Relaxed structures: In5Ga2P3Sb4

One point defect at a time was put into In5Ga2P3Sb4: P vacancy (site 2 of 3); Ga vacancy (site 2 of 2); In interstitial. The perfect cell has 42 atoms. Its lattice was held, and the atoms relaxed.

In5Ga2P3Sb4 (Cm), relaxed in r2SCAN:
{"group": "Cm", "cell": {"a": 7.542, "b": 4.355, "c": 25.224, "beta": 95.72}, "sites": [["Ga", "2a", 0.363, 0.5, 0.5892], ["Ga", "2a", 0.4993, 0.5, 0.9981], ["In", "2a", 0.0718, 0.5, 0.7157], ["In", "2a", 0.1463, 0, 0.4387], ["In", "2a", 0.2081, 0.5, 0.1241], ["In", "2a", 0.2827, 0, 0.848], ["In", "2a", 0.4271, 0, 0.2813], ["P", "2a", 0.0377, 0.5, 0.6132], ["P", "2a", 0.1743, 0.5, 0.0228], ["P", "2a", 0.2488, 0, 0.7465], ["Sb", "2a", 0.1089, 0, 0.3267], ["Sb", "2a", 0.3278, 0.5, 0.4831], ["Sb", "2a", 0.39, 0, 0.1699], ["Sb", "2a", 0.4642, 0.5, 0.8926]]}

In5Ga2P3Sb4 (Cm), relaxed in PBEsol:
{"group": "Cm", "cell": {"a": 7.5, "b": 4.33, "c": 25.103, "beta": 95.72}, "sites": [["Ga", "2a", 0.3631, 0.5, 0.5897], ["Ga", "2a", 0.4994, 0.5, 0.9984], ["In", "2a", 0.0718, 0.5, 0.7157], ["In", "2a", 0.1463, 0, 0.4387], ["In", "2a", 0.208, 0.5, 0.1239], ["In", "2a", 0.2826, 0, 0.8478], ["In", "2a", 0.427, 0, 0.2812], ["P", "2a", 0.0377, 0.5, 0.6131], ["P", "2a", 0.1742, 0.5, 0.0225], ["P", "2a", 0.2487, 0, 0.7463], ["Sb", "2a", 0.1089, 0, 0.3268], ["Sb", "2a", 0.328, 0.5, 0.4834], ["Sb", "2a", 0.39, 0, 0.1699], ["Sb", "2a", 0.4643, 0.5, 0.8927]]}

In5Ga2P3Sb4 (Cm), relaxed in r2SCAN+D3(BJ):
{"group": "Cm", "cell": {"a": 7.498, "b": 4.329, "c": 25.118, "beta": 95.71}, "sites": [["Ga", "2a", 0.3631, 0.5, 0.5895], ["Ga", "2a", 0.4994, 0.5, 0.9982], ["In", "2a", 0.0718, 0.5, 0.7156], ["In", "2a", 0.1463, 0, 0.4387], ["In", "2a", 0.208, 0.5, 0.1239], ["In", "2a", 0.2826, 0, 0.8478], ["In", "2a", 0.427, 0, 0.2812], ["P", "2a", 0.0377, 0.5, 0.6132], ["P", "2a", 0.1742, 0.5, 0.0226], ["P", "2a", 0.2488, 0, 0.7464], ["Sb", "2a", 0.1089, 0, 0.3269], ["Sb", "2a", 0.3279, 0.5, 0.4834], ["Sb", "2a", 0.39, 0, 0.1699], ["Sb", "2a", 0.4643, 0.5, 0.8928]]}

A neutral P vacancy (site 2 of 3) in In5Ga2P3Sb4 (Cm), 42-atom cell, relaxed in r2SCAN:
41
Lattice="-6.532 -3.7712 0 6.532 -3.7712 0 2.1773 1.2571 25.0988" pbc="T T T"
P -0.038 -2.493 0.534
P 4.321 -2.499 0.549
P 2.145 -6.267 0.555
In 2.171 -6.286 3.117
In -0.008 -2.507 3.1
In 4.349 -2.514 3.109
Sb -0.003 -5.023 4.28
Sb -2.178 -1.259 4.285
Sb 2.18 -1.265 4.285
In 0.044 -5.032 7.103
In -2.152 -1.298 7.107
In 2.247 -1.303 7.111
Sb 0.055 -0.033 8.217
Sb -2.127 -3.796 8.303
Sb 2.221 -3.811 8.304
In 0.168 -0.102 11.036
In 2.217 -3.918 11.166
In -2.038 -3.742 11.164
Sb 4.466 -2.584 12.099
Sb -4.267 -2.644 12.367
Sb 0.149 -2.535 12.363
Ga 5.084 -2.939 14.616
Ga -4.316 -2.556 15.13
Ga 0.055 -2.53 15.127
P 0.075 -5.054 15.411
P -2.119 -1.314 15.412
In 1.839 -1.055 17.235
In -0.142 -4.953 17.971
In 4.221 -4.939 17.972
P -2.398 -3.74 18.548
P 2.042 -3.59 18.544
P 6.41 -3.698 18.668
In -2.306 -3.761 21.085
In 2.106 -3.66 21.082
In 6.511 -3.757 21.197
Sb 2.13 -6.186 22.322
Sb -0.106 -2.519 22.324
Sb 4.3 -2.481 22.331
Ga 2.146 -6.251 25
Ga -0.046 -2.504 25.002
Ga 4.313 -2.492 25.007

A neutral P vacancy (site 2 of 3) in In5Ga2P3Sb4 (Cm), 42-atom cell, relaxed in PBEsol:
41
Lattice="-6.495 -3.7499 0 6.495 -3.7499 0 2.165 1.25 24.9783" pbc="T T T"
P 2.131 -6.233 0.54
P -0.04 -2.479 0.515
P 4.294 -2.486 0.532
In -4.337 -2.503 3.091
In -0.007 -2.493 3.07
In 4.325 -2.501 3.079
Sb -0.006 -4.993 4.259
Sb 4.326 -5.001 4.265
Sb 2.166 -1.26 4.269
In 0.04 -4.997 7.069
In -2.143 -1.29 7.075
In 2.237 -1.298 7.083
Sb 0.055 -0.03 8.179
Sb -2.115 -3.771 8.277
Sb 2.205 -3.792 8.279
In 0.19 -0.114 10.984
In 2.203 -3.912 11.127
In -2.014 -3.712 11.124
Sb 4.448 -2.574 12.034
Sb 0.158 -2.518 12.346
Sb -4.24 -2.639 12.352
Ga 5.065 -2.931 14.551
Ga -4.303 -2.572 15.118
Ga 0.082 -2.492 15.112
P 0.089 -5.014 15.318
P -2.109 -1.332 15.32
In 1.827 -1.04 17.162
In -0.149 -4.914 17.869
In 4.187 -4.906 17.87
P -2.401 -3.718 18.442
P 2.024 -3.55 18.433
P 6.365 -3.669 18.565
In -2.298 -3.741 20.968
In 2.093 -3.632 20.959
In 6.476 -3.737 21.084
Sb 2.118 -6.141 22.206
Sb -0.112 -2.51 22.209
Sb 4.275 -2.468 22.217
Ga 2.132 -6.217 24.876
Ga -0.047 -2.49 24.879
Ga 4.286 -2.479 24.885

A neutral P vacancy (site 2 of 3) in In5Ga2P3Sb4 (Cm), 42-atom cell, relaxed in r2SCAN+D3(BJ):
41
Lattice="-6.4938 -3.7492 0 6.4938 -3.7492 0 2.1646 1.2497 24.9932" pbc="T T T"
P 2.132 -6.231 0.547
P -0.038 -2.478 0.522
P 4.296 -2.485 0.54
In 2.158 -6.25 3.098
In -0.008 -2.492 3.078
In 4.323 -2.499 3.089
Sb -0.005 -4.992 4.263
Sb -2.166 -1.251 4.269
Sb 2.166 -1.258 4.272
In 0.041 -5 7.071
In -2.141 -1.289 7.077
In 2.233 -1.294 7.084
Sb 0.052 -0.03 8.189
Sb -2.115 -3.771 8.277
Sb 2.205 -3.789 8.278
In 0.17 -0.102 10.994
In 2.201 -3.9 11.124
In -2.021 -3.714 11.121
Sb 4.435 -2.566 12.054
Sb -4.241 -2.632 12.334
Sb 0.152 -2.517 12.331
Ga 5.045 -2.916 14.564
Ga -4.292 -2.557 15.085
Ga 0.069 -2.506 15.083
P 0.077 -5.02 15.345
P -2.109 -1.311 15.346
In 1.827 -1.048 17.13
In -0.141 -4.922 17.898
In 4.194 -4.912 17.898
P -2.395 -3.726 18.461
P 2.031 -3.556 18.456
P 6.38 -3.681 18.58
In -2.294 -3.744 20.987
In 2.096 -3.635 20.983
In 6.48 -3.74 21.099
Sb 2.12 -6.147 22.227
Sb -0.107 -2.509 22.23
Sb 4.28 -2.471 22.237
Ga 2.134 -6.215 24.892
Ga -0.046 -2.49 24.894
Ga 4.288 -2.479 24.899

A neutral Ga vacancy (site 2 of 2) in In5Ga2P3Sb4 (Cm), 42-atom cell, relaxed in r2SCAN:
41
Lattice="-6.532 -3.7712 0 6.532 -3.7712 0 2.1773 1.2571 25.0988" pbc="T T T"
P -4.355 -2.514 0.542
P -0.001 -2.515 0.532
P 4.354 -2.515 0.532
In -4.355 -2.514 3.108
In -0.001 -2.515 3.092
In 4.354 -2.515 3.092
Sb -0.008 -5.025 4.26
Sb -2.171 -1.254 4.26
Sb 2.176 -1.265 4.26
In 0.03 -5.047 7.089
In -2.208 -1.275 7.089
In 2.176 -1.222 7.089
Sb -2.167 -3.778 8.277
Sb 2.176 -3.759 8.277
Sb -0.012 -0.007 8.279
In 2.177 -4.389 11.154
In -2.712 -3.463 11.154
In 0.534 0.308 11.156
Sb 0 -2.514 11.852
Sb 4.354 -2.514 11.852
Sb -4.354 -2.514 14.291
Ga 0.001 -2.513 14.503
Ga 4.356 -2.514 14.503
P -0.07 -4.987 15.273
P 2.178 -1.339 15.273
P -2.104 -1.215 15.273
In 0.004 -5.03 17.847
In -2.179 -1.258 17.848
In 2.178 -1.253 17.847
P -2.177 -3.771 18.63
P 2.178 -3.771 18.63
P 0.001 0.001 18.63
In -2.179 -3.77 21.183
In 2.178 -3.773 21.183
In 0.002 0.001 21.184
Sb -4.354 -2.514 22.342
Sb -0.001 -2.514 22.338
Sb 4.354 -2.515 22.338
Ga -4.353 -2.513 25.017
Ga -0.001 -2.513 25.013
Ga 4.355 -2.516 25.013

A neutral Ga vacancy (site 2 of 2) in In5Ga2P3Sb4 (Cm), 42-atom cell, relaxed in PBEsol:
41
Lattice="-6.495 -3.7499 0 6.495 -3.7499 0 2.165 1.25 24.9783" pbc="T T T"
P -4.331 -2.501 0.543
P -0.001 -2.501 0.532
P 4.328 -2.501 0.532
In -4.331 -2.501 3.101
In -0.001 -2.501 3.084
In 4.329 -2.501 3.084
Sb -0.009 -4.996 4.261
Sb 2.164 -1.259 4.261
Sb -2.159 -1.247 4.261
In 0.043 -5.026 7.077
In -2.208 -1.275 7.076
In 2.164 -1.2 7.077
Sb -2.144 -3.762 8.278
Sb 2.165 -3.726 8.278
Sb -0.022 -0.013 8.281
In 2.166 -4.378 11.13
In -2.708 -3.434 11.13
In 0.545 0.315 11.134
Sb 0.001 -2.5 11.779
Sb 4.331 -2.499 11.779
Sb -4.329 -2.499 14.169
Ga 0.002 -2.498 14.426
Ga 4.333 -2.499 14.426
P -0.072 -4.957 15.17
P 2.166 -1.334 15.17
P -2.089 -1.206 15.17
In 0.006 -5.003 17.735
In -2.169 -1.252 17.736
In 2.166 -1.243 17.735
P -2.163 -3.751 18.518
P 2.165 -3.748 18.518
P 0 0 18.519
In 2.164 -3.751 21.061
In -2.167 -3.75 21.061
In 0.002 0.001 21.062
Sb -4.33 -2.5 22.234
Sb -0.002 -2.5 22.23
Sb 4.329 -2.501 22.23
Ga -4.329 -2.499 24.906
Ga -0.002 -2.499 24.903
Ga 4.33 -2.502 24.903

A neutral Ga vacancy (site 2 of 2) in In5Ga2P3Sb4 (Cm), 42-atom cell, relaxed in r2SCAN+D3(BJ):
41
Lattice="-6.4938 -3.7492 0 6.4938 -3.7492 0 2.1646 1.2497 24.9932" pbc="T T T"
P -4.33 -2.5 0.539
P -0.001 -2.5 0.528
P 4.328 -2.5 0.528
In -4.33 -2.5 3.096
In -0.001 -2.5 3.079
In 4.329 -2.5 3.079
Sb -0.008 -4.995 4.25
Sb 2.164 -1.259 4.25
Sb -2.158 -1.246 4.25
In 0.031 -5.018 7.065
In -2.196 -1.268 7.065
In 2.164 -1.213 7.065
Sb -2.153 -3.757 8.258
Sb 2.164 -3.735 8.258
Sb -0.013 -0.008 8.26
In 2.165 -4.372 11.117
In -2.704 -3.438 11.117
In 0.539 0.311 11.119
Sb 0 -2.499 11.799
Sb 4.329 -2.499 11.799
Sb -4.329 -2.499 14.202
Ga 0.001 -2.498 14.439
Ga 4.331 -2.499 14.439
P -0.072 -4.957 15.199
P 2.165 -1.334 15.199
P -2.09 -1.207 15.2
In 0.004 -5.001 17.764
In -2.168 -1.251 17.765
In 2.165 -1.245 17.764
P -2.164 -3.749 18.544
P 2.165 -3.749 18.544
P 0.001 0 18.545
In 2.164 -3.75 21.088
In -2.166 -3.749 21.088
In 0.003 0.002 21.089
Sb -0.001 -2.499 22.248
Sb 4.329 -2.501 22.248
Sb -4.328 -2.499 22.252
Ga -4.328 -2.499 24.914
Ga -0.001 -2.499 24.911
Ga 4.329 -2.501 24.911

A neutral In interstitial in In5Ga2P3Sb4 (Cm), 42-atom cell, spin-polarized, relaxed in r2SCAN:
43
Lattice="-6.532 -3.7712 0 6.532 -3.7712 0 2.1773 1.2571 25.0988" pbc="T T T"
P 0.021 -2.553 0.545
P 4.377 -2.548 0.543
P -4.325 -2.545 0.556
In 0 -2.553 3.086
In -4.343 -2.537 3.102
In 4.352 -2.536 3.084
Sb -0.005 -5.058 4.232
Sb -2.17 -1.275 4.228
Sb 2.169 -1.289 4.224
In -0.038 -5.034 7.026
In 4.308 -5.036 7.019
In 2.141 -1.293 7.017
Sb -2.237 -3.776 8.142
Sb 6.499 -3.785 8.13
Sb 2.134 -3.8 8.183
In -2.348 -3.738 10.948
In 6.565 -3.709 10.929
In 2.064 -3.867 11.005
Sb -0.11 -2.494 11.976
Sb 4.287 -2.527 11.951
Sb 2.104 -6.301 12.32
Ga -0.132 -2.599 14.606
Ga 4.337 -2.312 14.566
In 1.27 0.615 15.12
P -0.458 -4.788 15.399
Ga 2.708 -4.676 15.537
P 5.129 -4.498 15.466
P 2.111 -2.186 15.465
In -0.022 -5.011 17.96
In 2.248 -1.384 17.966
In -1.959 -1.23 18.031
P 2.258 -3.885 18.724
P -2.168 -3.764 18.699
P 0.167 0.023 18.766
In 2.235 -3.863 21.282
In -2.153 -3.8 21.256
In 0.097 -0.023 21.315
Sb 0.05 -2.568 22.355
Sb 4.403 -2.553 22.357
Sb -4.284 -2.56 22.459
Ga 0.026 -2.554 25.017
Ga 4.38 -2.547 25.019
Ga 2.213 1.223 25.082

A neutral In interstitial in In5Ga2P3Sb4 (Cm), 42-atom cell, spin-polarized, relaxed in PBEsol:
43
Lattice="-6.495 -3.7499 0 6.495 -3.7499 0 2.165 1.25 24.9783" pbc="T T T"
P -4.298 -2.52 0.549
P 0.026 -2.537 0.532
P 4.356 -2.525 0.528
In -4.306 -2.495 3.088
In 0.011 -2.526 3.062
In 4.338 -2.5 3.059
Sb 0.004 -5.013 4.232
Sb 2.17 -1.259 4.211
Sb -2.131 -1.244 4.222
In -0.037 -4.972 7.016
In 4.346 -4.96 7.005
In 2.148 -1.212 6.992
Sb 2.152 -3.729 8.108
Sb -2.208 -3.698 8.153
Sb 6.505 -3.706 8.176
In 2.101 -3.8 10.904
In -2.341 -3.575 10.959
In 6.596 -3.543 10.988
Sb -0.04 -2.399 11.901
Sb 4.267 -2.412 11.9
Sb 2.152 -6.109 12.444
Ga -0.155 -2.623 14.512
Ga 4.313 -2.342 14.521
Ga 2.539 -4.82 15.196
In 1.187 0.341 15.2
P -0.386 -4.826 15.292
P 5.005 -4.557 15.354
P 2.087 -2.276 15.4
In -0.019 -5.013 17.85
In 2.223 -1.442 17.895
In -2.027 -1.265 17.874
P -2.172 -3.784 18.572
P 0.126 -0.03 18.614
P 2.221 -3.91 18.651
In -2.148 -3.792 21.116
In 2.211 -3.86 21.186
In 0.084 -0.037 21.156
Sb 0.036 -2.558 22.24
Sb 4.38 -2.55 22.241
Sb -4.27 -2.577 22.345
Ga 0.023 -2.529 24.895
Ga 4.362 -2.528 24.895
Ga 2.201 1.215 24.964

A neutral In interstitial in In5Ga2P3Sb4 (Cm), 42-atom cell, spin-polarized, relaxed in r2SCAN+D3(BJ):
43
Lattice="-6.4938 -3.7492 0 6.4938 -3.7492 0 2.1646 1.2497 24.9932" pbc="T T T"
P 0.019 -2.537 0.543
P 4.348 -2.526 0.541
P -4.303 -2.521 0.557
In -4.31 -2.498 3.097
In 0.008 -2.523 3.076
In 4.333 -2.502 3.073
Sb -0.003 -5.008 4.23
Sb 2.163 -1.256 4.216
Sb -2.143 -1.244 4.226
In -0.031 -4.98 7.013
In 4.336 -4.969 7.007
In 2.145 -1.22 6.995
Sb -2.206 -3.708 8.144
Sb 2.148 -3.733 8.112
Sb 6.496 -3.715 8.168
In 2.101 -3.795 10.902
In -2.323 -3.596 10.942
In 6.586 -3.569 10.971
Sb -0.041 -2.413 11.914
Sb 4.274 -2.422 11.903
Sb 2.157 -6.127 12.402
Ga -0.137 -2.634 14.52
Ga 4.315 -2.335 14.514
Ga 2.617 -4.81 15.167
In 1.215 0.407 15.17
P -0.424 -4.813 15.322
P 5.038 -4.553 15.361
P 2.095 -2.274 15.392
In -0.027 -5.008 17.875
In 2.219 -1.439 17.891
In -2.021 -1.258 17.891
P -2.179 -3.777 18.601
P 2.219 -3.903 18.679
P 0.126 -0.027 18.652
In -2.157 -3.787 21.149
In 2.206 -3.85 21.215
In 0.077 -0.038 21.194
Sb 0.027 -2.557 22.266
Sb 4.372 -2.544 22.266
Sb -4.279 -2.567 22.366
Ga 0.017 -2.531 24.915
Ga 4.355 -2.527 24.914
Ga 2.194 1.215 24.98
